CdHgNi4O8 (F-43m)

This crystal was built from CdNi2O4 (I41/amd) by replacing 50% of the Cd by Zn in an ordered pattern, then replacing Zn by Hg.

The geometry is from LDA (Quantum ESPRESSO, 45 Ry cutoff) under symmetry constraints. Single-point runs followed with PBE (VASP). Values from the machine-learned potential CHGNet 0.3.0 follow a separate relaxation.

Computing times, on virtual CPUs of a shared server
Method | k-points | One run
LDA (Quantum ESPRESSO) | 7×7×7 | 2.4 min on 8 CPUs
PBE (VASP) | 7×7×7 | not given
CHGNet 0.3.0 | n/a | under 1 s on 1 CPU
One run is the wall time to compute the 14-atom cell from scratch, at fixed geometry with those k-points, plus any analysis of its bands, orbitals and charges, which differs between methods.

LDA often misses the gap of magnetic compounds like this one. The density of states is a broadened average over interpolated bands, and can be 20% or more from the value at the Fermi level itself. Bulk CdHgNi4O8 was computed with parallel spins. At its relaxed geometry under LDA, one antiparallel start ends within 15 meV per magnetic atom, so the true order is left open.

The crystal is cubic (F-43m). Its primitive cell in extended XYZ format, in Å:
14
Lattice="-2.9657 2.9657 4.1941 2.9657 -2.9657 4.1941 2.9657 2.9657 -4.1941" pbc="T T T"
O 1.762 0 1.246
O 1.733 2.966 0.872
O 2.966 1.204 2.948
O 2.966 -1.204 2.948
O 1.233 0 5.066
O 4.17 0 1.246
O 2.966 1.733 -0.872
O 0 1.233 3.322
Ni 2.966 1.491 1.043
Ni 0 1.475 5.237
Ni 1.491 2.966 -1.043
Ni 1.475 0 3.151
Hg 0 0 0
Cd 0 2.966 2.097

Method | Formation energy (eV/atom) | Spin moment per atom (μB) | Volume per atom (Å³) | Density of states within 0.4 eV of E_F (states/eV per atom)
LDA | −0.991 | 0.19 | 10.54 | 0.66
CHGNet 0.3.0 | n/a | n/a | 11.66 | n/a
PBE | n/a | 0.28 | n/a | 0.52

It has no band gap in LDA, and the states at the Fermi level are mainly Ni d and O p.

At 0 K, CHGNet 0.3.0 finds it unstable against strain.